KGaS2 (I-42d)

This crystal was built from AgGaS2 (Cc) by replacing Ag by K.

We optimised the atoms and lattice with plane-wave HSE06 in VASP, keeping the symmetry. For comparison we relaxed it with r2SCAN (VASP), the machine-learned potential PET-OMAD-S and SCAN (GPAW).

Computing times, on virtual CPUs of a shared Intel Xeon server
Method | k-points | One run
HSE06 (VASP) | 3×3×3 | not given
r2SCAN (VASP) | 5×5×5 | not given
SCAN (GPAW) | 5×5×5 | 5.5 min on 6 CPUs
SCAN0 (VASP) | 3×3×3 | not given
PET-OMAD-S | n/a | under 1 s on 1 CPU
One run is the wall time to compute the 8-atom cell from scratch, at fixed geometry with those k-points, plus any analysis of its bands, orbitals and charges, which differs between methods. Semilocal runs correct the energies, forces and stresses of HSE06 (VASP) for a coarse k-mesh, and a single run's time leaves them out.

The cell's proportions changed by 53% as it relaxed. The formation energy's elemental references include the S8 molecule. The HSE06 k-mesh is coarse, which can put its gap about 0.05 eV off.

The crystal is tetragonal, I-42d (No. 122), with a = 6.886 Å, c = 8.586 Å. Its sites are S 8d (0.347, 1/4, 0.125); Ga 4b (0, 0, 1/2); K 4a (0, 0, 0). K has 4 S at 3.13 Å; Ga has 4 S at 2.29 Å.

Property | HSE06 | r2SCAN | PET-OMAD-S | SCAN
Band gap (eV) | 3.77 | 3.15 | n/a | 3.09
Formation energy (eV/atom) | −1.108 | −1.195 | −1.024 | −1.194
Volume per atom (Å³) | 25.45 | 25.18 | 24.77 | 25.09
Harmonic-mean electron mass (m_e) | 0.357 | 0.395 | n/a | n/a
Harmonic-mean hole mass (m_e) | 0.82 | 0.81 | n/a | 0.80
Highest TO phonon at Γ (cm⁻¹) | n/a | n/a | 366 | n/a

In HSE06 the gap is direct; the valence edge is mainly S p; the conduction edge is mainly Ga s, S s and S p.

At 0 K, PBEsol in the program VASP finds no imaginary vibration at the zone centre, though PET-OMAD-S finds almost no stiffness against one strain.